Computed properties of GePb2O6 (C2)

This crystal was built from GeSi2O6 (C2; itself made from SiO2 by substitution) by replacing Si by Pb.

How was it computed?
We optimised the atoms and lattice with plane-wave PBE in Quantum ESPRESSO, keeping the symmetry. We then ran G0W0@PBE (VASP) on the result. For comparison we relaxed it with the machine-learned potential MACE-MPA-0.

Computing times, on virtual CPUs of a shared server
Method | k-points | One run
PBE (Quantum ESPRESSO) | 5×5×4 | 2.9 min on 2 CPUs
mBJ (VASP) | 5×5×4 | not given
HSE06@PBE (GPAW) | 3×3×2 | not given
G0W0@PBE (VASP) | 2×2×2 | not given
MACE-MPA-0 | n/a | under 1 s on 1 CPU
One run is the wall time to compute the 9-atom cell from scratch, at fixed geometry with those k-points, plus any analysis of its bands, orbitals and charges, which differs between methods.

The cell's proportions changed by 54% as it relaxed. The G0W0@PBE gap is rough, as its k-mesh is coarse. Spin-orbit coupling is left out of the properties listed below, though the crystal holds Pb.

Where are the atoms?
{"space_group": "C2 (No. 5)", "abc_angstrom": [10.41, 4.193, 5.994], "angles": [90, 107.34, 90], "sites": [["O", "4c", 0.3188, 0.3216, 0.4441], ["O", "4c", 0.1523, 0.7589, 0.0238], ["O", "4c", 0.0075, 0.3189, 0.2582], ["Pb", "4c", 0.182, 0.3232, 0.6636], ["Ge", "2a", 0, 0.5548, 0]]}

What does the calculation predict?
Band gap (eV): PBE gives 0.30, G0W0@PBE gives 0.53
Formation energy (eV/atom): PBE gives −1.001, MACE-MPA-0 gives −1.177
Volume per atom (Å³): PBE gives 13.87, MACE-MPA-0 gives 13.81
Harmonic-mean electron mass (m_e): PBE gives 0.199

In PBE the gap is indirect; the valence edge is mainly O p; the conduction edge is mainly O p and Pb s. The hybrid HSE06@PBE in the program GPAW disagrees on the band gap, giving 1.28 eV. mBJ in the program VASP disagrees on the band gap, giving 1.23 eV.

What is known of its stability?
At 0 K, MACE-MPA-0 finds it unstable against strain.